Relaxed structures: RuAl

The amount of Ga in strained RuAl was varied, by putting it in place of one Al atom in cells of 32, 16 and 8 atoms. In each cell the atoms and the lattice normal to the strained plane relaxed.

RuAl (P4/mmm), under +3% of biaxial strain in the (001) plane, relaxed in PBEsol (VASP):
{"group": "P4/mmm", "cell": {"a": 3.065, "c": 2.901}, "sites": [["Al", "1a", 0, 0, 0], ["Ru", "1d", 0.5, 0.5, 0.5]]}

Ga substituting for Al in RuAl (P4/mmm), under +3% of biaxial strain in the (001) plane, 6.25% Ga, relaxed in PBEsol (VASP):
{"group": "I4/mmm", "cell": {"a": 8.67, "c": 11.595}, "sites": [["Al", "2b", 0, 0, 0.5], ["Al", "4c", 0, 0.5, 0], ["Al", "4d", 0, 0.5, 0.25], ["Al", "4e", 0, 0, 0.2512], ["Al", "8f", 0.25, 0.25, 0.25], ["Al", "8h", 0.2482, 0.2482, 0.5], ["Ga", "2a", 0, 0, 0], ["Ru", "16n", 0, 0.2495, 0.1244], ["Ru", "16n", 0, 0.2503, 0.3745]]}

Ga substituting for Al in RuAl (P4/mmm), under +3% of biaxial strain in the (001) plane, 12.5% Ga, relaxed in PBEsol (VASP):
{"group": "I4/mmm", "cell": {"a": 6.131, "c": 11.6}, "sites": [["Al", "2b", 0, 0, 0.5], ["Al", "4c", 0, 0.5, 0], ["Al", "4d", 0, 0.5, 0.25], ["Al", "4e", 0, 0, 0.2519], ["Ga", "2a", 0, 0, 0], ["Ru", "16m", 0.249, 0.249, 0.1249]]}

Ga substituting for Al in RuAl (P4/mmm), under +3% of biaxial strain in the (001) plane, 25% Ga, relaxed in PBEsol (VASP):
{"group": "I4/mmm", "cell": {"a": 6.131, "c": 5.802}, "sites": [["Al", "2b", 0, 0, 0.5], ["Al", "4c", 0, 0.5, 0], ["Ga", "2a", 0, 0, 0], ["Ru", "8f", 0.25, 0.25, 0.25]]}
